Relaxed structures: GaAlP2

Films of GaAlP2 with (11-20) faces were cut to different thicknesses. Each has the bulk's composition, and bare surfaces. Indices refer to the conventional cell of the ordered crystal (R3m). On the cubic axes of the simpler crystal in which Al and Ga aren't told apart, (11-20) is of the type {110}. The in-plane lattice was held at the bulk's, and all atoms relaxed.

GaAlP2 (R3m), relaxed in RPBE (SIESTA):
{"group": "R3m", "cell": {"a": 3.939, "c": 19.289}, "sites": [["Al", "3a", 0, 0, 0.4998], ["Ga", "3a", 0, 0, 0.0001], ["P", "3a", 0, 0, 0.1259], ["P", "3a", 0, 0, 0.6242]]}

The (11-20) surface of GaAlP2 (R3m), 3.9 Å film, relaxed in RPBE (SIESTA):
8
Lattice="6.82 -0.0003 0 -2.2743 6.4315 0 0 0 14.9467" pbc="T T F"
P 3.571 2.284 6.291
P -0.952 5.509 6.276
Al 3.228 0.13 7.21
Ga 5.517 3.332 7.189
Al 2.091 3.346 7.737
Ga 6.654 0.116 7.758
P 0.186 2.293 8.67
P 2.434 5.499 8.656

The (11-20) surface of GaAlP2 (R3m), 5.8 Å film, relaxed in RPBE (SIESTA):
12
Lattice="6.82 -0.0003 0 -2.2743 6.4315 0 0 0 16.8934" pbc="T T F"
P 3.393 2.405 6.29
P -1.134 5.641 6.256
Ga 5.518 3.335 6.822
Al 3.235 0.119 6.86
P 0.173 2.315 8.447
Al 2.471 3.07 8.447
P 2.412 5.504 8.447
Ga -2.081 6.305 8.447
Al 3.235 0.119 10.033
Ga 5.518 3.335 10.072
P 3.393 2.405 10.603
P -1.134 5.641 10.637

The (11-20) surface of GaAlP2 (R3m), 7.8 Å film, relaxed in RPBE (SIESTA):
16
Lattice="6.82 -0.0003 0 -2.2743 6.4315 0 0 0 18.8401" pbc="T T F"
P -1.14 5.643 6.235
P 3.392 2.407 6.266
Al 3.183 0.153 6.949
Ga 5.477 3.367 6.907
Al 2.398 3.128 8.322
Ga -2.163 6.356 8.316
P 0.125 2.347 8.48
P 2.364 5.539 8.488
P 3.501 2.323 10.353
P -1.012 5.562 10.36
Ga -1.026 3.141 10.524
Al 1.261 6.344 10.518
Ga 6.614 0.152 11.933
Al 2.046 3.369 11.891
P -0.003 2.428 12.605
P 2.255 5.622 12.574
